RuIr3Pt2Ni2Si8 (Cm)

This crystal was modelled from Co2PtNiSi4 (Amm2; itself made from NiSi by substitution) by replacing Co by Ir, then replacing 25% of the Ir by Ru in an ordered pattern.

Structure relaxed by r2SCAN in the program VASP. Relaxed separately: PBEsol (VASP), the machine-learned potential PET-OMat-S and N12 (VASP).

Computing times, on virtual CPUs of a shared Intel Xeon server
Method | k-points | One run
r2SCAN (VASP) | 6×6×6 | 3.4 min on 16 CPUs
PBEsol (VASP) | 6×6×6 | 3.1 min on 6 CPUs
N12 (VASP) | 6×6×6 | 3.8 min on 4 CPUs
PET-OMat-S | n/a | under 1 s on 1 CPU
One run is the wall time to compute the 16-atom cell from scratch, at fixed geometry with those k-points, plus any analysis of its bands, orbitals and charges, which differs between methods.

The properties listed below are for a state with no moment on Ni. N12 is a nonseparable gradient functional of the Minnesota family, fitted to molecules and solids. The density of states is a broadened average over interpolated bands, and can be 20% or more from the value at the Fermi level itself.

The crystal is monoclinic (Cm). Its primitive cell in POSCAR format:
RuIr3Pt2Ni2Si8
1.0
0 -5.9292 0.0029
3.5443 -2.9671 5.0244
-3.5443 -2.9671 5.0244
Si Ru Ir Ni Pt
8 1 3 2 2
Direct
0.9207 0.0786 0.0856
0.9207 0.5856 0.5786
0.8178 0.6672 0.1672
0.8173 0.1679 0.6679
0.4234 0.5761 0.5704
0.4234 0.0704 0.0761
0.3428 0.6715 0.1715
0.3494 0.1666 0.6666
0.0841 0.9145 0.4145
0.0843 0.4116 0.9116
0.59 0.9122 0.4122
0.5929 0.4108 0.9108
0.6591 0.3416 0.3399
0.6591 0.8399 0.8416
0.1575 0.8424 0.8431
0.1575 0.3431 0.3424

Property | Method and value
Formation energy (eV/atom) | r2SCAN gives −0.533, PBEsol gives −0.612, PET-OMat-S gives −0.528, N12 gives −0.750
Volume per atom (Å³) | r2SCAN gives 13.19, PBEsol gives 13.07, PET-OMat-S gives 13.46, N12 gives 13.03
Density of states within 0.4 eV of E_F (states/eV per atom) | r2SCAN gives 0.29, PBEsol gives 0.32, N12 gives 0.32

It has no band gap in r2SCAN.

At 0 K, PET-OMat-S finds a vibration that is very soft or unstable. Its r2SCAN energy of mixing from Ir2PtNiSi4 and Ru2PtNiSi4 in the Amm2 structure is −7 meV/atom.